Computed properties of Ag3NbO4 (C2/c)

This crystal was derived from Ag3VO4 (C2/c) by replacing V by Nb.

The geometry is from PBE (VASP, 520 eV cutoff) under symmetry constraints. Single-point runs followed with the hybrid HSE06 (VASP). Values from the machine-learned potential MACE-MPA-0 follow a separate relaxation.

Computing times, on virtual CPUs of a shared server
Method | k-points | One run
PBE (VASP) | 5×5×3 | 4.2 min on 4 CPUs
HSE06 (VASP) | 3×3×2 | 14 min on 16 CPUs
MACE-MPA-0 | n/a | under 1 s on 1 CPU
One run is the wall time to compute the 16-atom cell from scratch, at fixed geometry with those k-points, plus any analysis of its bands, orbitals and charges, which differs between methods.

The HSE06 k-mesh misses a band edge, which was reached by a step of 0.12 eV along the PBE bands.

data_Ag3NbO4
_symmetry_space_group_name_H-M 'C2/c'
_symmetry_Int_Tables_number 15
_cell_length_a 10.631
_cell_length_b 5.105
_cell_length_c 10.782
_cell_angle_alpha 90
_cell_angle_beta 117.26
_cell_angle_gamma 90
loop_
_atom_site_label
_atom_site_fract_x
_atom_site_fract_y
_atom_site_fract_z
O1 0.3649 0.2241 0.2664
O2 0.0848 0.3055 0.4111
Nb1 0 0.516 0.25
Ag1 0.2275 0.4517 0.088
Ag2 0 0 0

Nb has 4 O at 1.86 to 1.88 Å.

At 0 K, MACE-MPA-0 finds a vibration that is very soft or unstable.

Band gap (eV): PBE gives 1.13, HSE06 gives 2.28
Formation energy (eV/atom): PBE gives −1.206
Volume per atom (Å³): PBE gives 16.25, MACE-MPA-0 gives 16.72
Bulk modulus (GPa): MACE-MPA-0 gives 36

In PBE the gap is indirect; the valence edge is mainly Ag d and O p. mBJ in the program VASP has no result, as it failed a test of convergence.